Relaxed structures: Ta3W2N5

One point defect at a time was put into Ta3W2N5: N vacancy (site 3 of 5); Ta-on-W antisite (site 1 of 2); W vacancy (site 2 of 2). The perfect cell has 50 atoms. Its lattice was held, and the atoms relaxed.

A neutral N vacancy (site 3 of 5) in Ta3W2N5 (Amm2), 50-atom cell, relaxed in r2SCAN:
49
Lattice="5.7543 2.9088 0 2.8772 -5.8175 0 -2.8772 -1.4544 -12.5719" pbc="T T T"
W 1.439 -1.454 -12.57
N 0 -5.818 -11.765
N 0.001 -2.909 -11.768
N 2.877 -2.908 -11.768
N 0 -0.001 -11.768
N 2.876 0 -11.768
Ta 1.438 -5.819 -10.067
Ta -1.439 -2.909 -10.078
Ta 1.437 -2.909 -10.082
Ta 4.316 -2.907 -10.067
Ta 1.44 0 -10.082
N 0.004 -4.356 -9.223
N 2.877 -4.363 -9.241
N 0.008 -1.452 -9.223
N 2.869 -1.457 -9.223
N 2.873 1.447 -9.223
Ta 1.44 -4.359 -7.517
Ta 4.314 -4.367 -7.517
Ta 1.439 -1.454 -7.509
Ta 4.337 -1.462 -7.516
Ta 4.294 1.462 -7.516
N 2.856 -5.826 -6.657
N 0.017 -2.916 -6.661
N 2.898 -2.901 -6.657
N 2.86 0.007 -6.661
W 1.45 -2.917 -5.03
W 4.351 -2.904 -5.014
W 7.158 -2.914 -5.014
W 1.427 0.008 -5.03
W 4.316 0 -5.042
N 2.877 -4.363 -4.202
N 5.764 -4.346 -4.19
N 0.03 -1.479 -4.198
N 5.745 -1.472 -4.19
N 2.847 -1.43 -4.198
Ta 1.437 -4.362 -2.522
Ta 4.317 -4.364 -2.522
Ta 1.439 -1.454 -2.517
Ta 4.315 -1.457 -2.521
Ta 4.316 1.457 -2.521
N 2.876 -5.815 -1.677
N 2.878 -2.911 -1.677
N 5.754 -2.909 -1.677
N 2.878 -0.002 -1.675
N 5.754 0.002 -1.675
W 1.439 -2.911 -0.002
W 4.313 -2.908 -0.006
W 7.195 -2.91 -0.006
W 1.438 0.003 -0.002

A neutral N vacancy (site 3 of 5) in Ta3W2N5 (Amm2), 50-atom cell, relaxed in PBEsol:
49
Lattice="5.7248 2.8957 0 2.8624 -5.7913 0 -2.8624 -1.4478 -12.5299" pbc="T T T"
N 0 -5.791 -11.726
N 0.001 -2.895 -11.729
N 2.862 -2.896 -11.729
N 0 0 -11.729
N 2.862 -0.001 -11.729
Ta 1.431 -5.793 -10.036
Ta -1.431 -2.896 -10.044
Ta 1.429 -2.896 -10.048
Ta 4.294 -2.894 -10.036
Ta 1.433 0 -10.048
N 0.004 -4.339 -9.189
N 2.862 -4.343 -9.205
N 2.855 -1.45 -9.189
N 0.007 -1.445 -9.189
N 2.859 1.443 -9.189
Ta 1.433 -4.34 -7.493
Ta 4.292 -4.347 -7.493
Ta 4.311 -1.453 -7.492
Ta 1.431 -1.448 -7.484
Ta 4.276 1.453 -7.492
N 2.836 -5.798 -6.637
N 0.016 -2.904 -6.639
N 2.889 -2.888 -6.637
N 2.846 0.009 -6.639
W 1.443 -2.904 -5.012
W 4.322 -2.89 -4.995
W 7.128 -2.901 -4.995
W 1.419 0.008 -5.012
W 4.294 0 -5.022
N 2.862 -4.343 -4.189
N 5.733 -4.325 -4.181
N 0.027 -1.471 -4.186
N 5.716 -1.466 -4.181
N 2.835 -1.425 -4.186
Ta 1.43 -4.343 -2.513
Ta 4.295 -4.344 -2.513
Ta 4.293 -1.45 -2.512
Ta 1.431 -1.448 -2.508
Ta 4.294 1.45 -2.512
N 2.862 -5.789 -1.67
N 2.863 -2.898 -1.67
N 5.725 -2.896 -1.67
N 2.862 -0.002 -1.668
N 5.725 0.002 -1.668
W 1.432 -2.898 -0.003
W 4.291 -2.894 -0.007
W 7.159 -2.897 -0.007
W 1.43 0.003 -0.003
W 4.294 0 0.001

A neutral Ta-on-W antisite (site 1 of 2) in Ta3W2N5 (Amm2), 50-atom cell, relaxed in r2SCAN:
50
Lattice="5.7543 2.9088 0 2.8772 -5.8175 0 -2.8772 -1.4544 -12.5719" pbc="T T T"
W -1.439 -1.463 -12.571
W 1.439 -1.446 -12.571
N 0.002 -5.819 -11.76
N 0.004 -2.907 -11.758
N 2.875 -2.907 -11.76
N -0.004 -0.002 -11.758
N 2.877 0 -11.764
Ta 1.439 -5.822 -10.071
Ta -1.438 -2.911 -10.082
Ta 1.439 -2.905 -10.071
Ta 4.316 -2.909 -10.083
Ta 1.438 0.002 -10.082
N 0 -4.363 -9.21
N 2.877 -4.364 -9.21
N 0 -1.454 -9.212
N 2.88 -1.452 -9.214
N 2.875 1.452 -9.214
Ta 1.439 -4.363 -7.513
Ta 4.315 -4.364 -7.516
Ta 1.439 -1.454 -7.517
Ta 4.316 -1.454 -7.516
Ta 4.315 1.454 -7.517
N 0 -2.908 -6.686
N 2.877 -2.908 -6.685
N 5.754 -2.909 -6.685
N 0 -0.001 -6.686
N 2.877 0 -6.688
W 1.441 -2.908 -5.017
W 4.316 -2.909 -5.02
W 7.191 -2.91 -5.017
W 1.437 -0.003 -5.02
W 4.317 0.003 -5.02
N 2.87 -4.364 -4.2
N 0 -1.454 -4.197
N 2.87 -1.452 -4.199
N 5.761 -1.454 -4.2
N 2.884 1.452 -4.199
Ta 1.439 -4.363 -2.521
Ta 4.316 -4.369 -2.53
Ta 1.437 -1.455 -2.52
Ta 4.315 -1.448 -2.53
Ta 4.317 1.455 -2.52
N 2.871 -2.908 -1.675
N 5.761 -2.91 -1.675
N 0.002 0 -1.676
N 2.877 0 -1.674
N 5.752 0 -1.676
Ta 4.316 -2.909 -0.005
W 7.194 -2.909 0
W 7.192 0 0

A neutral Ta-on-W antisite (site 1 of 2) in Ta3W2N5 (Amm2), 50-atom cell, relaxed in PBEsol:
50
Lattice="5.7248 2.8957 0 2.8624 -5.7913 0 -2.8624 -1.4478 -12.5299" pbc="T T T"
N 0 -5.795 -11.721
N 0.003 -2.893 -11.719
N 2.862 -2.892 -11.721
N -0.003 -0.003 -11.719
N 2.862 0 -11.726
Ta 1.431 -5.796 -10.037
Ta -1.431 -2.897 -10.047
Ta 1.431 -2.891 -10.037
Ta 4.294 -2.896 -10.048
Ta 1.431 0.002 -10.047
N 0 -4.343 -9.179
N 2.862 -4.344 -9.179
N 0 -1.448 -9.18
N 2.865 -1.445 -9.181
N 2.86 1.445 -9.181
Ta 1.431 -4.343 -7.488
Ta 4.293 -4.344 -7.491
Ta 1.432 -1.448 -7.491
Ta 4.294 -1.447 -7.491
Ta 4.293 1.448 -7.491
N 0 -2.895 -6.662
N 2.862 -2.895 -6.662
N 5.725 -2.896 -6.662
N 0 -0.001 -6.662
N 2.862 0 -6.663
W 1.432 -2.895 -5.003
W 4.294 -2.896 -5.005
W 7.155 -2.896 -5.003
W 1.43 -0.002 -5.005
W 4.294 0.002 -5.005
N 2.857 -4.344 -4.187
N 0 -1.448 -4.185
N 2.857 -1.447 -4.187
N 5.73 -1.447 -4.187
N 2.868 1.447 -4.187
Ta 1.431 -4.343 -2.512
Ta 4.294 -4.349 -2.521
Ta 1.43 -1.448 -2.511
Ta 4.293 -1.442 -2.521
Ta 4.295 1.448 -2.511
N 2.856 -2.894 -1.669
N 5.731 -2.897 -1.669
N 0.002 0.001 -1.667
N 2.862 0 -1.666
N 5.722 -0.001 -1.667
W 1.432 -2.895 -0.002
Ta 4.294 -2.896 -0.006
W 7.155 -2.896 -0.002
W 1.431 -0.009 -0.001
W 4.294 0.009 -0.001

A neutral W vacancy (site 2 of 2) in Ta3W2N5 (Amm2), 50-atom cell, relaxed in r2SCAN:
49
Lattice="5.7543 2.9088 0 2.8772 -5.8175 0 -2.8772 -1.4544 -12.5719" pbc="T T T"
N 0.002 -5.821 -11.772
N 2.876 -5.814 -11.772
N 0 -2.909 -11.775
N 2.876 -2.911 -11.778
N 2.878 0.002 -11.778
Ta 1.439 -5.818 -10.066
Ta -1.438 -2.901 -10.074
Ta 1.438 -2.917 -10.074
Ta 4.314 -2.908 -10.089
Ta 1.441 -0.001 -10.089
N -0.002 -4.36 -9.218
N 2.876 -4.364 -9.223
N 5.755 -4.362 -9.223
N 0.002 -1.457 -9.218
N 2.877 -1.454 -9.224
Ta 1.437 -4.391 -7.459
Ta 4.316 -4.363 -7.533
Ta 1.439 -1.452 -7.518
Ta 4.315 -1.457 -7.518
Ta 4.318 1.483 -7.459
N 0 -2.909 -6.663
N 2.876 -2.918 -6.67
N 5.667 -2.905 -6.706
N 0.087 -0.003 -6.706
N 2.879 0.009 -6.67
W 1.449 -2.918 -5.004
W 4.377 -2.903 -5.008
W 1.377 -0.006 -5.008
W 4.305 0.009 -5.004
N 5.666 -4.4 -4.19
N 2.965 -4.326 -4.19
N 0.073 -1.489 -4.178
N 2.877 -1.454 -4.165
N 5.681 -1.42 -4.178
Ta 1.445 -4.372 -2.552
Ta 4.31 1.464 -2.552
Ta 4.316 -4.363 -2.526
Ta 1.431 -1.469 -2.52
Ta 4.324 -1.44 -2.52
N 2.865 -5.821 -1.694
N 2.885 -2.906 -1.668
N 5.766 -2.906 -1.694
N 2.87 -0.003 -1.668
N 5.754 0 -1.668
W 1.443 -2.912 -0.022
W 4.323 -2.902 -0.003
W 7.193 -2.909 -0.014
W 1.432 -0.007 -0.003
W 4.311 0.003 -0.022

A neutral W vacancy (site 2 of 2) in Ta3W2N5 (Amm2), 50-atom cell, relaxed in PBEsol:
49
Lattice="5.7248 2.8957 0 2.8624 -5.7913 0 -2.8624 -1.4478 -12.5299" pbc="T T T"
N 0.002 -5.795 -11.733
N 2.861 -5.788 -11.733
N 0 -2.896 -11.736
N 2.86 -2.899 -11.739
N 2.865 0.004 -11.739
Ta 4.292 -2.894 -10.055
Ta 1.433 -0.001 -10.055
Ta 1.431 -5.791 -10.033
Ta -1.431 -2.889 -10.041
Ta 1.431 -2.902 -10.041
N -0.001 -4.341 -9.184
N 2.861 -4.345 -9.189
N 0.001 -1.451 -9.184
N 2.862 -1.448 -9.19
N 2.864 1.449 -9.189
Ta 4.294 -4.343 -7.508
Ta 1.432 -1.447 -7.493
Ta 4.292 -1.449 -7.493
Ta 1.429 -4.374 -7.437
Ta 4.295 1.478 -7.437
N 5.643 -2.892 -6.68
N 0.082 -0.004 -6.68
N 0 -2.896 -6.636
N 2.859 -2.907 -6.645
N 2.866 0.011 -6.645
W 1.442 -2.907 -4.984
W 4.355 -2.889 -4.993
W 1.37 -0.006 -4.993
W 4.282 0.011 -4.984
N 5.645 -4.379 -4.181
N 2.942 -4.308 -4.181
N 0.067 -1.483 -4.17
N 2.862 -1.448 -4.155
N 5.658 -1.413 -4.17
Ta 1.437 -4.349 -2.541
Ta 4.294 -4.343 -2.516
Ta 1.424 -1.461 -2.51
Ta 4.301 -1.434 -2.51
Ta 4.288 1.453 -2.541
N 2.849 -5.794 -1.692
N 2.87 -2.893 -1.661
N 5.738 -2.893 -1.692
N 2.855 -0.003 -1.661
N 5.725 0 -1.662
W 1.434 -2.899 -0.023
W 4.3 -2.891 -0.004
W 7.156 -2.896 -0.016
W 1.425 -0.004 -0.004
W 4.29 0.003 -0.023
